Relaxed structures: YGeS

Films of YGeS with (100) faces were cut to different thicknesses. Each has the bulk's composition, and bare surfaces. Indices refer to the conventional cell of the ordered crystal (I4/mmm). The in-plane lattice was held at the bulk's, and all atoms relaxed.

YGeS (I4/mmm), relaxed in PBEsol:
{"group": "I4/mmm", "cell": {"a": 3.734, "c": 17.406}, "sites": [["Ge", "4c", 0, 0.5, 0], ["S", "4e", 0, 0, 0.3117], ["Y", "4e", 0, 0, 0.1495]]}

The (100) surface of YGeS (I4/mmm), 3.7 Å film, relaxed in r2SCAN:
12
Lattice="17.7132 0 0 0 3.7683 0 0 0 14.8669" pbc="T T F"
Ge 0 0 5.821
S 4.193 1.884 5.903
S 13.52 1.884 5.903
Y 2.795 0 7.015
Y 14.918 0 7.015
Ge 0 1.884 7.293
Ge 8.857 0 7.574
Y 6.061 1.884 7.852
Y 11.652 1.884 7.852
S 4.664 0 8.964
S 13.049 0 8.964
Ge 8.857 1.884 9.046

The (100) surface of YGeS (I4/mmm), 3.7 Å film, relaxed in PBEsol:
12
Lattice="17.406 0 0 0 3.7338 0 0 0 14.8669" pbc="T T F"
Ge 0 0 5.735
S 4.126 1.867 5.914
S 13.28 1.867 5.914
Y 2.734 0 7.023
Y 14.672 0 7.023
Ge 0 1.867 7.241
Ge 8.703 0 7.626
Y 5.969 1.867 7.844
Y 11.437 1.867 7.844
S 4.577 0 8.953
S 12.829 0 8.953
Ge 8.703 1.867 9.132

The (100) surface of YGeS (I4/mmm), 5.6 Å film, relaxed in r2SCAN:
18
Lattice="17.7132 0 0 0 3.7683 0 0 0 16.7338" pbc="T T F"
Ge 8.857 0 6.335
S 3.747 1.884 6.439
S 13.966 1.884 6.439
Y 6.421 1.884 6.579
Y 11.292 1.884 6.579
Ge 0 0 6.783
Y 3.312 0 8.367
S 5.93 0 8.367
S 11.784 0 8.367
Y 14.401 0 8.367
Ge 0 1.884 8.367
Ge 8.857 1.884 8.367
Ge 0 0 9.95
Y 6.421 1.884 10.155
Y 11.292 1.884 10.155
S 3.747 1.884 10.295
S 13.966 1.884 10.295
Ge 8.857 0 10.399

The (100) surface of YGeS (I4/mmm), 5.6 Å film, relaxed in PBEsol:
18
Lattice="17.406 0 0 0 3.7338 0 0 0 16.7338" pbc="T T F"
Ge 8.703 0 6.382
S 3.617 1.867 6.449
S 13.789 1.867 6.449
Y 6.262 1.867 6.593
Y 11.144 1.867 6.593
Ge 0 0 6.758
Y 3.2 0 8.367
S 5.813 0 8.367
S 11.593 0 8.367
Y 14.206 0 8.367
Ge 0 1.867 8.367
Ge 8.703 1.867 8.367
Ge 0 0 9.976
Y 6.262 1.867 10.141
Y 11.144 1.867 10.141
S 3.617 1.867 10.285
S 13.789 1.867 10.285
Ge 8.703 0 10.352

The (100) surface of YGeS (I4/mmm), 7.5 Å film, relaxed in r2SCAN:
24
Lattice="17.7132 0 0 0 3.7683 0 0 0 18.6007" pbc="T T F"
S 3.997 1.884 6.158
S 13.716 1.884 6.158
Ge 0 0 6.313
Ge 8.857 0 6.691
Y 6.508 1.884 7.06
Y 11.206 1.884 7.06
Y 3.022 0 7.759
Y 14.691 0 7.759
Ge 0 1.884 7.923
S 5.665 0 8.754
S 12.048 0 8.754
Ge 8.857 1.884 8.907
Ge 0 0 9.694
S 3.191 1.884 9.847
S 14.522 1.884 9.847
Ge 8.857 0 10.678
Y 5.835 1.884 10.842
Y 11.879 1.884 10.842
Y 2.349 0 11.541
Y 15.364 0 11.541
Ge 0 1.884 11.91
Ge 8.857 1.884 12.288
S 4.86 0 12.443
S 12.853 0 12.443

The (100) surface of YGeS (I4/mmm), 7.5 Å film, relaxed in PBEsol:
24
Lattice="17.406 0 0 0 3.7338 0 0 0 18.6007" pbc="T T F"
S 3.887 1.867 6.175
S 13.519 1.867 6.175
Ge 0 0 6.286
Ge 8.703 0 6.746
Y 6.364 1.867 7.065
Y 11.042 1.867 7.065
Y 2.935 0 7.788
Y 14.471 0 7.788
Ge 0 1.867 7.918
S 5.563 0 8.757
S 11.843 0 8.757
Ge 8.703 1.867 8.906
Ge 0 0 9.695
S 3.14 1.867 9.844
S 14.266 1.867 9.844
Ge 8.703 0 10.683
Y 5.768 1.867 10.813
Y 11.638 1.867 10.813
Y 2.339 0 11.536
Y 15.067 0 11.536
Ge 0 1.867 11.855
Ge 8.703 1.867 12.315
S 4.816 0 12.425
S 12.59 0 12.425
